Computed properties of CaNiPb (P4/nmm)

This crystal was derived from CaNiGe (P4/nmm) by replacing Ge by Pb.

How was it computed?
We optimised the atoms and lattice with plane-wave r2SCAN in our DFT code, keeping the symmetry. For comparison we relaxed it with the hybrid HSE06 (our DFT code), PBEsol (our DFT code) and the machine-learned potential PET-OMat-S.

Computing times, on virtual CPUs of a shared AMD EPYC server
Method | k-points | One run
r2SCAN (our DFT code) | 9×9×6 | 46 s on 1 CPU
r2SCAN (VASP) | 9×9×6 | not given
PBEsol (our DFT code) | 9×9×6 | 30 s on 1 CPU
r2SCAN (our DFT code, second run) | 9×9×6 | 86 s on 2 CPUs
OFR2 (VASP) | 9×9×6 | not given
HSE06 (our DFT code) | 7×7×5 | 54 s on 4 CPUs
PET-OMat-S | n/a | under 1 s on 1 CPU
One run is the wall time to compute the 6-atom cell from scratch, at fixed geometry with those k-points, plus any analysis of its bands, orbitals and charges, which differs between methods.

The properties listed below are for a state with no moment on Ni. HSE06 tends to make a metal's bands too wide and its moments too large, so a GGA is often nearer to measurement. The density of states is a broadened average over interpolated bands, and can be 20% or more from the value at the Fermi level itself.

Where are the atoms?
The crystal is tetragonal (P4/nmm). Its primitive cell in extended XYZ format, in Å:
6
Lattice="4.5229 0 0 0 4.5229 0 0 0 6.821" pbc="T T T"
Ca 2.261 0 2.057
Ca 0 2.261 4.764
Ni 0 0 0
Ni 2.261 2.261 0
Pb 2.261 0 5.431
Pb 0 2.261 1.39

What does the calculation predict?
Property | r2SCAN | HSE06 | PBEsol | PET-OMat-S
Formation energy (eV/atom) | −0.329 | −0.307 | −0.296 | −0.269
Volume per atom (Å³) | 23.26 | 23.69 | 22.69 | 23.79
Density of states at E_F (states/eV per atom) | 0.76 | 0.56 | 0.78 | n/a
Highest phonon at Γ (cm⁻¹) | 178 | n/a | 180 | 171

It has no band gap in r2SCAN. It has none in HSE06 either.

What is known of its stability?
At 0 K, r2SCAN finds a vibration that is very soft or unstable, though r2SCAN in the program VASP finds no imaginary vibration at the zone centre.